Relaxed structures: Ca2NI

A uniaxial stress strained Ca2NI along [11-20]. Positive strain is tensile. Indices refer to the conventional cell of the ordered crystal (R-3m). The atoms and the rest of the lattice relaxed, so that the only stress is the imposed one.

Ca2NI (R-3m), -1% uniaxial strain along [11-20], relaxed in PBEsol (Quantum ESPRESSO):
{"group": "C2/m", "cell": {"a": 6.526, "b": 3.72, "c": 7.533, "beta": 106.68}, "sites": [["Ca", "4i", 0.2206, 0, 0.6652], ["I", "2a", 0, 0, 0], ["N", "2d", 0, 0.5, 0.5]]}

Ca2NI (R-3m), -2% uniaxial strain along [11-20], relaxed in PBEsol (Quantum ESPRESSO):
{"group": "C2/m", "cell": {"a": 6.543, "b": 3.682, "c": 7.544, "beta": 106.6}, "sites": [["Ca", "4i", 0.2196, 0, 0.6653], ["I", "2a", 0, 0, 0], ["N", "2d", 0, 0.5, 0.5]]}

Ca2NI (R-3m), -3% uniaxial strain along [11-20], relaxed in PBEsol (Quantum ESPRESSO):
{"group": "C2/m", "cell": {"a": 6.561, "b": 3.645, "c": 7.554, "beta": 106.5}, "sites": [["Ca", "4i", 0.2186, 0, 0.6654], ["I", "2a", 0, 0, 0], ["N", "2d", 0, 0.5, 0.5]]}

Ca2NI (R-3m), -3% uniaxial strain along [11-20], other dimensions held, relaxed in PBEsol (Quantum ESPRESSO):
{"group": "C2/m", "cell": {"a": 6.508, "b": 3.645, "c": 7.523, "beta": 106.76}, "sites": [["Ca", "4i", 0.2202, 0, 0.666], ["I", "2a", 0, 0, 0], ["N", "2d", 0, 0.5, 0.5]]}
